Relaxed structures: CoAl6

Films of CoAl6 with (010) faces were cut to different thicknesses. Each has the bulk's composition, and bare surfaces. The in-plane lattice was held at the bulk's, and all atoms relaxed.

The (010) surface of CoAl6 (Immm), 3.8 Å film, relaxed in PBE (VASP):
14
Lattice="19.6666 0 0 0 2.8179 0 0 0 14.8822" pbc="T T F"
Al 1.867 1.409 5.286
Al 17.799 1.409 5.286
Co 0 0 5.635
Al 3.781 1.409 7.133
Al 15.885 1.409 7.133
Al 8.492 1.409 7.16
Al 11.175 1.409 7.16
Al 1.341 0 7.722
Al 6.052 0 7.749
Al 13.614 0 7.749
Al 18.325 0 7.722
Co 9.833 1.409 9.248
Al 7.966 0 9.596
Al 11.701 0 9.596

The (010) surface of CoAl6 (Immm), 5.6 Å film, relaxed in PBE (VASP):
21
Lattice="19.6666 0 0 0 2.8179 0 0 0 16.7645" pbc="T T F"
Al 4.562 1.409 6.236
Al 15.104 1.409 6.236
Al 7.394 1.409 6.257
Al 12.272 1.409 6.257
Al 1.468 1.409 6.911
Co 9.833 1.409 6.904
Al 18.199 1.409 6.911
Co 0 0 8.382
Al 3.315 0 8.382
Al 5.906 0 8.382
Al 8.544 0 8.382
Al 11.123 0 8.382
Al 13.761 0 8.382
Al 16.351 0 8.382
Al 1.468 1.409 9.854
Co 9.833 1.409 9.861
Al 18.199 1.409 9.854
Al 4.562 1.409 10.529
Al 7.394 1.409 10.507
Al 12.272 1.409 10.507
Al 15.104 1.409 10.529

The (010) surface of CoAl6 (Immm), 7.5 Å film, relaxed in PBE (VASP):
28
Lattice="19.6666 0 0 0 2.8179 0 0 0 18.6467" pbc="T T F"
Al 1.527 1.409 6.1
Al 5.498 1.409 6.056
Al 14.168 1.409 6.056
Al 18.14 1.409 6.1
Al 7.929 1.409 7.159
Al 11.738 1.409 7.159
Co 0 0 7.375
Al 3.484 0 7.42
Al 16.183 0 7.42
Co 9.833 1.409 8.426
Al 5.898 0 8.658
Al 13.769 0 8.658
Al 1.412 1.409 8.916
Al 18.255 1.409 8.916
Al 8.421 0 9.731
Al 11.245 0 9.731
Al 3.936 1.409 9.989
Al 15.731 1.409 9.989
Co 0 0 10.221
Al 6.35 1.409 11.227
Al 13.317 1.409 11.227
Co 9.833 1.409 11.272
Al 1.904 0 11.488
Al 17.762 0 11.488
Al 8.306 0 12.547
Al 11.36 0 12.547
Al 4.335 0 12.591
Al 15.332 0 12.591

The (010) surface of CoAl6 (Immm), 9.4 Å film, relaxed in PBE (VASP):
35
Lattice="19.6666 0 0 0 2.8179 0 0 0 20.529" pbc="T T F"
Al 3.99 1.409 6.19
Al 15.676 1.409 6.19
Al 7.572 1.409 6.362
Al 12.095 1.409 6.362
Al 1.274 1.409 6.653
Al 18.393 1.409 6.653
Co 9.833 1.409 7.237
Al 5.645 0 8.034
Al 14.022 0 8.034
Al 2.758 0 8.377
Al 16.909 0 8.377
Co 0 0 8.533
Al 8.502 0 8.653
Al 11.165 0 8.653
Al 1.279 1.409 10.264
Al 4.153 1.409 10.264
Al 6.791 1.409 10.264
Co 9.833 1.409 10.264
Al 12.875 1.409 10.264
Al 15.514 1.409 10.264
Al 18.387 1.409 10.264
Al 8.502 0 11.876
Al 11.165 0 11.876
Co 0 0 11.996
Al 2.758 0 12.152
Al 16.909 0 12.152
Al 5.645 0 12.495
Al 14.022 0 12.495
Co 9.833 1.409 13.292
Al 1.274 1.409 13.876
Al 18.393 1.409 13.876
Al 7.572 1.409 14.167
Al 12.095 1.409 14.167
Al 3.99 1.409 14.339
Al 15.676 1.409 14.339
